Relaxed structures: ZrSiO4

Films of ZrSiO4 with (110) faces were cut to different thicknesses. Each has the bulk's composition, and bare surfaces. The in-plane lattice was held at the bulk's, and all atoms relaxed.

The (110) surface of ZrSiO4 (I41/amd), 4.7 Å film, relaxed in r2SCAN (VASP):
12
Lattice="5.5609 0.0021 0 -2.3301 5.0492 0 0 0 17.0671" pbc="T T F"
O 1.223 0.761 6.42
O 2.008 4.29 6.42
Si 0 0 7.195
Zr 1.615 2.526 7.461
O -0.297 1.37 8.134
O 3.528 3.681 8.134
O 2.484 1.371 8.933
O 0.747 3.68 8.933
Zr -1.165 2.525 9.606
Si 2.78 0.001 9.872
O 4.003 0.762 10.647
O -0.773 4.289 10.647

The (110) surface of ZrSiO4 (I41/amd), 7.0 Å film, relaxed in r2SCAN (VASP):
18
Lattice="5.5609 0.0021 0 -2.3301 5.0492 0 0 0 19.407" pbc="T T F"
O 1.215 0.77 6.43
O 2.016 4.281 6.43
Si 0 0 7.227
Zr 1.615 2.526 7.452
O -0.288 1.348 8.178
O 3.519 3.703 8.178
O 2.613 1.377 8.856
O 0.618 3.675 8.856
Si 2.78 0.001 9.703
Zr -1.165 2.525 9.703
O 4.1 0.426 10.551
O -0.869 4.626 10.551
O 0.271 2.222 11.229
O 2.96 2.83 11.229
Zr 0 0 11.955
Si 1.615 2.526 12.18
O 1.426 1.1 12.977
O 1.805 3.951 12.977

The (110) surface of ZrSiO4 (I41/amd), 9.4 Å film, relaxed in r2SCAN (VASP):
24
Lattice="5.5609 0.0021 0 -2.3301 5.0492 0 0 0 21.7468" pbc="T T F"
O 1.217 0.771 6.428
O 2.014 4.28 6.428
Si 0 0 7.221
Zr 1.615 2.526 7.453
O -0.295 1.349 8.168
O 3.526 3.702 8.168
O 2.61 1.38 8.864
O 0.621 3.672 8.864
Si 2.78 0.001 9.721
Zr -1.165 2.525 9.691
O 4.076 0.445 10.584
O -0.845 4.606 10.584
O 0.32 2.081 11.163
O 2.911 2.97 11.163
Si 1.615 2.526 12.025
Zr 0 0 12.056
O 1.786 1.147 12.882
O 1.445 3.904 12.882
O 4.691 1.177 13.579
O -1.46 3.874 13.579
Zr 2.78 0.001 14.294
Si -1.165 2.525 14.526
O 3.179 1.755 15.319
O 0.052 3.296 15.319
